Crystal record: LiF5 (I41/amd)

This crystal was derived from KF5 (I41/a) by replacing K by Li.

How was it computed?
Structure relaxed by r2SCAN in the program VASP. Also run on that structure: the hybrid HSE06 (Quantum ESPRESSO).

Computing times, on virtual CPUs of a shared Intel Xeon server
Method | k-points | One run
r2SCAN (VASP) | 6×6×6 | not given
r2SCAN+D3(BJ) (GPAW) | 6×6×6 | 4.9 min on 4 CPUs
PBE0 (VASP) | 4×4×4 | not given
HSE06 (Quantum ESPRESSO) | 4×4×4 | not given
One run is the wall time to compute the 12-atom cell from scratch, at fixed geometry with those k-points, plus any analysis of its bands, orbitals and charges, which differs between methods.

The cell's proportions changed by 31% as it relaxed. A machine-learned potential finds that this structure, once disturbed, distorts and gains at least 112 meV per atom.

Where are the atoms?
The crystal is tetragonal (I41/amd). Its primitive cell in extended XYZ format, in Å:
12
Lattice="0 -5.5039 0 -5.5039 0 0 2.7519 -2.7519 -4.487" pbc="T T T"
F 0 -2.752 -2.244
F -2.752 -2.752 0
F 0 -4.693 -1.781
F -2.752 -0.811 -0.463
F 1.941 -5.504 -4.025
F -1.941 -2.752 -2.706
F 0 -6.314 -1.781
F -2.752 -4.693 -0.463
F -1.941 -5.504 -4.025
F -3.562 -2.752 -2.706
Li -2.752 -5.504 -2.244
Li 0 0 0

What is known of its stability?
At 0 K, the machine-learned potential PET-MAD-S 1.6 finds it unstable, with imaginary vibration at the zone centre (down to 347i cm⁻¹).

What does the calculation predict?
Band gap (eV): r2SCAN gives 1.25, HSE06 gives 1.90
Formation energy (eV/atom): r2SCAN gives −0.845
Volume per atom (Å³): r2SCAN gives 11.33
Harmonic-mean electron mass (m_e): r2SCAN gives 0.531

In r2SCAN the gap is direct; the valence edge is mainly F p; the conduction edge is mainly F p. PBE0 typically makes a semiconductor's gap 0.5 eV too wide. The hybrid PBE0 in the program VASP disagrees on the band gap, giving 2.60 eV. Local-orbital optB88-vdW in the program SIESTA disagrees on the formation energy, giving −1.083 eV/atom. The hybrid HSE06 in the program VASP has no result, as it failed a test of convergence.